Crystal record: Mg4Ga2AsPN8 (Pm)

This crystal was built from Mg2GaPN4 (Pmn21) by replacing 50% of the P by As in an ordered pattern.

How was it computed?
The geometry is from r2SCAN (our DFT code, 500 eV cutoff) under symmetry constraints. Single-point runs followed with the hybrid HSE06 (VASP).

Computing times, on virtual CPUs of a shared AMD EPYC server
Method | k-points | One run
r2SCAN (our DFT code) | 4×4×5 | 98 s on 1 CPU
r2SCAN+D4+SOC (our DFT code) | 4×4×5 | 86 s on 2 CPUs
HSE06 (VASP) | 2×3×3 | not given
DD-RSH-CAM (our DFT code) | 2×3×3 | 86 s on 1 CPU
One run is the wall time to compute the 16-atom cell from scratch, at fixed geometry with those k-points, plus any analysis of its bands, orbitals and charges, which differs between methods. One run of DD-RSH-CAM (our DFT code) leaves out the run for its permittivity.

The formation energy's elemental references include orthorhombic P.

Where are the atoms?
data_Mg4Ga2AsPN8
_symmetry_space_group_name_H-M 'Pm'
_symmetry_Int_Tables_number 6
_cell_length_a 5.127
_cell_length_b 6.236
_cell_length_c 5.69
_cell_angle_alpha 90
_cell_angle_beta 90.07
_cell_angle_gamma 90
loop_
_atom_site_label
_atom_site_fract_x
_atom_site_fract_y
_atom_site_fract_z
N1 0.1152 0 0.3702
N2 0.6158 0.5 0.6067
N3 0.6426 0 0.6575
N4 0.1718 0.5 0.3476
N5 0.0936 0.2384 0.8198
N6 0.5919 0.2801 0.1895
Mg1 0.0002 0.2542 0.1715
Mg2 0.5008 0.2578 0.8316
As1 0.9904 0 0.6632
P1 0.4932 0.5 0.3375
Ga1 0.4934 0 0.3479
Ga2 0.995 0.5 0.6447

What does the calculation predict?
Property | r2SCAN | HSE06
Band gap (eV) | 2.82 | 3.78
Formation energy (eV/atom) | −0.803 | n/a
Volume per atom (Å³) | 11.37 | n/a
Mean static permittivity | 8.8 | n/a

In r2SCAN the gap is direct; the valence edge is mainly N p. Local-orbital LDA in the program SIESTA disagrees on the formation energy, giving −1.062 eV/atom. TM in the program VASP has no result, as its relaxation didn't settle in 14 steps.

What is known of its stability?
At 0 K, r2SCAN finds no imaginary vibration at the zone centre. Its r2SCAN energy of mixing from Mg2GaPN4 and Mg2GaAsN4 in the Pmn21 structure is +5 meV/atom.